Relaxed structures: CaPtH4

Films of CaPtH4 with (100) faces were cut to different thicknesses. Each has the bulk's composition, and bare surfaces. Indices refer to the conventional cell of the ordered crystal (Immm). The in-plane lattice was held at the bulk's, and all atoms relaxed.

CaPtH4 (Immm), relaxed in HSE06:
{"group": "Immm", "cell": {"a": 3.926, "b": 4.82, "c": 6.928}, "sites": [["Ca", "2a", 0, 0, 0], ["H", "8l", 0, 0.2438, 0.3362], ["Pt", "2c", 0, 0, 0.5]]}

CaPtH4 (Immm), relaxed in PBEsol:
{"group": "Immm", "cell": {"a": 3.851, "b": 4.752, "c": 6.813}, "sites": [["Ca", "2a", 0, 0, 0], ["H", "8l", 0, 0.249, 0.3328], ["Pt", "2c", 0, 0, 0.5]]}

The (100) surface of CaPtH4 (Immm), 3.9 Å film, relaxed in HSE06:
12
Lattice="4.8204 0 0 0 6.9274 0 0 0 14.9256" pbc="T T F"
H 1.275 1.19 6.203
H 3.545 1.19 6.203
H 1.275 5.737 6.203
H 3.545 5.737 6.203
Pt 2.41 0 6.254
Ca 2.41 3.464 7.076
Ca 0 0 7.85
H 1.135 2.274 8.722
H 3.686 2.274 8.722
Pt 0 3.464 8.671
H 1.135 4.654 8.722
H 3.686 4.654 8.722

The (100) surface of CaPtH4 (Immm), 3.9 Å film, relaxed in PBEsol:
12
Lattice="4.7522 0 0 0 6.8129 0 0 0 14.9256" pbc="T T F"
H 1.229 1.185 6.215
H 3.523 1.185 6.215
H 1.229 5.627 6.215
H 3.523 5.627 6.215
Pt 2.376 0 6.281
Ca 2.376 3.406 7.036
Ca 0 0 7.889
Pt 0 3.406 8.645
H 1.147 2.221 8.711
H 3.605 2.221 8.711
H 1.147 4.592 8.711
H 3.605 4.592 8.711

The (100) surface of CaPtH4 (Immm), 3.9 Å film, relaxed in r2SCAN:
12
Lattice="4.7944 0 0 0 6.9022 0 0 0 14.9256" pbc="T T F"
H 1.263 1.19 6.204
H 3.531 1.19 6.204
H 1.263 5.712 6.204
H 3.531 5.712 6.204
Pt 2.397 0 6.261
Ca 2.397 3.451 7.057
Ca 0 0 7.869
H 1.134 2.261 8.722
H 3.661 2.261 8.722
Pt 0 3.451 8.665
H 1.134 4.641 8.722
H 3.661 4.641 8.722

The (100) surface of CaPtH4 (Immm), 5.8 Å film, relaxed in HSE06:
18
Lattice="4.8204 0 0 0 6.9274 0 0 0 16.8512" pbc="T T F"
H 1.255 1.174 6.346
H 3.566 1.174 6.346
H 1.255 5.753 6.346
H 3.566 5.753 6.346
Pt 2.41 0 6.396
Ca 2.41 3.464 6.646
Ca 0 0 8.426
H 1.17 2.322 8.426
H 3.65 2.322 8.426
Pt 0 3.464 8.426
H 1.17 4.605 8.426
H 3.65 4.605 8.426
Ca 2.41 3.464 10.205
Pt 2.41 0 10.455
H 1.255 1.174 10.505
H 3.566 1.174 10.505
H 1.255 5.753 10.505
H 3.566 5.753 10.505

The (100) surface of CaPtH4 (Immm), 5.8 Å film, relaxed in PBEsol:
18
Lattice="4.7522 0 0 0 6.8129 0 0 0 16.8512" pbc="T T F"
H 1.208 1.166 6.383
H 3.544 1.166 6.383
H 1.208 5.647 6.383
H 3.544 5.647 6.383
Pt 2.376 0 6.452
Ca 2.376 3.406 6.664
Ca 0 0 8.426
H 1.179 2.257 8.426
H 3.573 2.257 8.426
Pt 0 3.406 8.426
H 1.179 4.555 8.426
H 3.573 4.555 8.426
Ca 2.376 3.406 10.187
Pt 2.376 0 10.399
H 1.208 1.166 10.468
H 3.544 1.166 10.468
H 1.208 5.647 10.468
H 3.544 5.647 10.468

The (100) surface of CaPtH4 (Immm), 5.8 Å film, relaxed in r2SCAN:
18
Lattice="4.7944 0 0 0 6.9022 0 0 0 16.8512" pbc="T T F"
H 1.244 1.174 6.345
H 3.551 1.174 6.345
H 1.244 5.728 6.345
H 3.551 5.728 6.345
Pt 2.397 0 6.403
Ca 2.397 3.451 6.645
Ca 0 0 8.426
H 1.169 2.307 8.426
H 3.626 2.307 8.426
Pt 0 3.451 8.426
H 1.169 4.595 8.426
H 3.626 4.595 8.426
Ca 2.397 3.451 10.206
Pt 2.397 0 10.448
H 1.244 1.174 10.506
H 3.551 1.174 10.506
H 1.244 5.728 10.506
H 3.551 5.728 10.506

The (100) surface of CaPtH4 (Immm), 7.7 Å film, relaxed in HSE06:
24
Lattice="4.8204 0 0 0 6.9274 0 0 0 18.7768" pbc="T T F"
H 1.262 1.178 6.235
H 3.558 1.178 6.235
H 1.262 5.749 6.235
H 3.558 5.749 6.235
Pt 2.41 0 6.285
Ca 2.41 3.464 6.787
Ca 0 0 8.05
H 1.167 2.321 8.49
H 3.654 2.321 8.49
Pt 0 3.464 8.478
H 1.167 4.607 8.49
H 3.654 4.607 8.49
Pt 2.41 0 10.299
H 1.244 1.143 10.287
H 3.577 1.143 10.287
H 1.244 5.784 10.287
H 3.577 5.784 10.287
Ca 2.41 3.464 10.727
Ca 0 0 11.99
H 1.148 2.285 12.542
H 3.673 2.285 12.542
Pt 0 3.464 12.492
H 1.148 4.642 12.542
H 3.673 4.642 12.542

The (100) surface of CaPtH4 (Immm), 7.7 Å film, relaxed in PBEsol:
24
Lattice="4.7522 0 0 0 6.8129 0 0 0 18.7768" pbc="T T F"
H 1.217 1.174 6.305
H 3.535 1.174 6.305
H 1.217 5.639 6.305
H 3.535 5.639 6.305
Pt 2.376 0 6.372
Ca 2.376 3.406 6.812
Ca 0 0 8.128
H 1.179 2.263 8.523
H 3.573 2.263 8.523
Pt 0 3.406 8.514
H 1.179 4.55 8.523
H 3.573 4.55 8.523
Pt 2.376 0 10.262
H 1.197 1.144 10.254
H 3.555 1.144 10.254
H 1.197 5.669 10.254
H 3.555 5.669 10.254
Ca 2.376 3.406 10.649
Ca 0 0 11.965
Pt 0 3.406 12.405
H 1.159 2.232 12.471
H 3.593 2.232 12.471
H 1.159 4.581 12.471
H 3.593 4.581 12.471

The (100) surface of CaPtH4 (Immm), 7.7 Å film, relaxed in r2SCAN:
24
Lattice="4.7944 0 0 0 6.9022 0 0 0 18.7768" pbc="T T F"
H 1.251 1.179 6.245
H 3.543 1.179 6.245
H 1.251 5.724 6.245
H 3.543 5.724 6.245
Pt 2.397 0 6.303
Ca 2.397 3.451 6.783
Ca 0 0 8.074
H 1.166 2.308 8.494
H 3.628 2.308 8.494
Pt 0 3.451 8.484
H 1.166 4.594 8.494
H 3.628 4.594 8.494
Pt 2.397 0 10.293
H 1.231 1.143 10.283
H 3.563 1.143 10.283
H 1.231 5.759 10.283
H 3.563 5.759 10.283
Ca 2.397 3.451 10.703
Ca 0 0 11.994
H 1.146 2.272 12.531
H 3.648 2.272 12.531
Pt 0 3.451 12.474
H 1.146 4.63 12.531
H 3.648 4.63 12.531

The (100) surface of CaPtH4 (Immm), 9.6 Å film, relaxed in HSE06:
30
Lattice="4.8204 0 0 0 6.9274 0 0 0 20.7025" pbc="T T F"
Pt 2.41 0 6.317
H 1.257 1.175 6.268
H 3.563 1.175 6.268
H 1.257 5.753 6.268
H 3.563 5.753 6.268
Ca 2.41 3.464 6.681
Ca 0 0 8.204
H 1.169 2.322 8.426
H 3.652 2.322 8.426
Pt 0 3.464 8.419
H 1.169 4.606 8.426
H 3.652 4.606 8.426
Pt 2.41 0 10.351
H 1.229 1.13 10.351
H 3.591 1.13 10.351
Ca 2.41 3.464 10.351
H 1.229 5.798 10.351
H 3.591 5.798 10.351
H 1.169 2.322 12.277
H 3.652 2.322 12.277
Pt 0 3.464 12.283
H 1.169 4.606 12.277
H 3.652 4.606 12.277
Ca 0 0 12.499
Ca 2.41 3.464 14.021
Pt 2.41 0 14.385
H 1.257 1.175 14.434
H 3.563 1.175 14.434
H 1.257 5.753 14.434
H 3.563 5.753 14.434

The (100) surface of CaPtH4 (Immm), 9.6 Å film, relaxed in PBEsol:
30
Lattice="4.7522 0 0 0 6.8129 0 0 0 20.7025" pbc="T T F"
H 1.211 1.169 6.345
H 3.541 1.169 6.345
H 1.211 5.644 6.345
H 3.541 5.644 6.345
Pt 2.376 0 6.411
Ca 2.376 3.406 6.733
Ca 0 0 8.267
H 1.177 2.258 8.469
H 3.575 2.258 8.469
Pt 0 3.406 8.465
H 1.177 4.555 8.469
H 3.575 4.555 8.469
Pt 2.376 0 10.351
H 1.183 1.129 10.351
H 3.569 1.129 10.351
Ca 2.376 3.406 10.351
H 1.183 5.684 10.351
H 3.569 5.684 10.351
H 1.177 2.258 12.233
H 3.575 2.258 12.233
Pt 0 3.406 12.237
H 1.177 4.555 12.233
H 3.575 4.555 12.233
Ca 0 0 12.436
Ca 2.376 3.406 13.97
Pt 2.376 0 14.291
H 1.211 1.169 14.357
H 3.541 1.169 14.357
H 1.211 5.644 14.357
H 3.541 5.644 14.357

The (100) surface of CaPtH4 (Immm), 9.6 Å film, relaxed in r2SCAN:
30
Lattice="4.7944 0 0 0 6.9022 0 0 0 20.7025" pbc="T T F"
Pt 2.397 0 6.331
H 1.246 1.175 6.274
H 3.548 1.175 6.274
H 1.246 5.727 6.274
H 3.548 5.727 6.274
Ca 2.397 3.451 6.683
Ca 0 0 8.216
H 1.167 2.308 8.431
H 3.627 2.308 8.431
Pt 0 3.451 8.425
H 1.167 4.595 8.431
H 3.627 4.595 8.431
Pt 2.397 0 10.351
H 1.217 1.129 10.351
H 3.577 1.129 10.351
Ca 2.397 3.451 10.351
H 1.217 5.773 10.351
H 3.577 5.773 10.351
H 1.167 2.308 12.272
H 3.627 2.308 12.272
Pt 0 3.451 12.277
H 1.167 4.595 12.272
H 3.627 4.595 12.272
Ca 0 0 12.487
Ca 2.397 3.451 14.02
Pt 2.397 0 14.372
H 1.246 1.175 14.429
H 3.548 1.175 14.429
H 1.246 5.727 14.429
H 3.548 5.727 14.429
